Relaxed structures: MnTe

Biaxial strain was applied to MnTe in the (0001) plane. Positive strain is tensile. The atoms and the rest of the lattice relaxed, so that the only stress is the imposed one.

MnTe (P63/mmc), -2% biaxial strain in the (0001) plane, spin-polarized, relaxed in PBEsol (VASP) (doubtful):
{"group": "P6_3/mmc", "cell": {"a": 3.91, "c": 6.342}, "sites": [["Mn", "2a", 0, 0, 0], ["Te", "2d", "1/3", "2/3", 0.75]]}

MnTe (P63/mmc), -2% biaxial strain in the (0001) plane, spin-polarized, relaxed in LDA (CP2K):
{"group": "P6_3/mmc", "cell": {"a": 3.912, "c": 6.353}, "sites": [["Mn", "2a", 0, 0, 0], ["Te", "2d", "1/3", "2/3", 0.75]]}

MnTe (P63/mmc), -1% biaxial strain in the (0001) plane, spin-polarized, relaxed in PBEsol (VASP) (doubtful):
{"group": "P6_3/mmc", "cell": {"a": 3.95, "c": 6.292}, "sites": [["Mn", "2a", 0, 0, 0], ["Te", "2d", "1/3", "2/3", 0.75]]}

MnTe (P63/mmc), -1% biaxial strain in the (0001) plane, spin-polarized, relaxed in LDA (CP2K):
{"group": "P6_3/mmc", "cell": {"a": 3.952, "c": 6.297}, "sites": [["Mn", "2a", 0, 0, 0], ["Te", "2d", "1/3", "2/3", 0.75]]}

MnTe (P63/mmc), +1% biaxial strain in the (0001) plane, spin-polarized, relaxed in PBEsol (VASP) (doubtful):
{"group": "P6_3/mmc", "cell": {"a": 4.029, "c": 6.185}, "sites": [["Mn", "2a", 0, 0, 0], ["Te", "2d", "1/3", "2/3", 0.75]]}

MnTe (P63/mmc), +1% biaxial strain in the (0001) plane, spin-polarized, relaxed in LDA (CP2K):
{"group": "P6_3/mmc", "cell": {"a": 4.031, "c": 6.18}, "sites": [["Mn", "2a", 0, 0, 0], ["Te", "2d", "1/3", "2/3", 0.75]]}

MnTe (P63/mmc), +2% biaxial strain in the (0001) plane, spin-polarized, relaxed in PBEsol (VASP):
{"group": "P6_3/mmc", "cell": {"a": 4.069, "c": 6.132}, "sites": [["Mn", "2a", 0, 0, 0], ["Te", "2d", "1/3", "2/3", 0.75]]}

MnTe (P63/mmc), +2% biaxial strain in the (0001) plane, spin-polarized, relaxed in LDA (CP2K):
{"group": "P6_3/mmc", "cell": {"a": 4.071, "c": 6.12}, "sites": [["Mn", "2a", 0, 0, 0], ["Te", "2d", "1/3", "2/3", 0.75]]}

MnTe (P63/mmc), +2% biaxial strain in the (0001) plane, other dimensions held, spin-polarized, relaxed in PBEsol (VASP) (doubtful):
{"group": "P6_3/mmc", "cell": {"a": 4.069, "c": 6.238}, "sites": [["Mn", "2a", 0, 0, 0], ["Te", "2d", "1/3", "2/3", 0.75]]}

MnTe (P63/mmc), +2% biaxial strain in the (0001) plane, other dimensions held, spin-polarized, relaxed in LDA (CP2K):
{"group": "P6_3/mmc", "cell": {"a": 4.071, "c": 6.239}, "sites": [["Mn", "2a", 0, 0, 0], ["Te", "2d", "1/3", "2/3", 0.75]]}
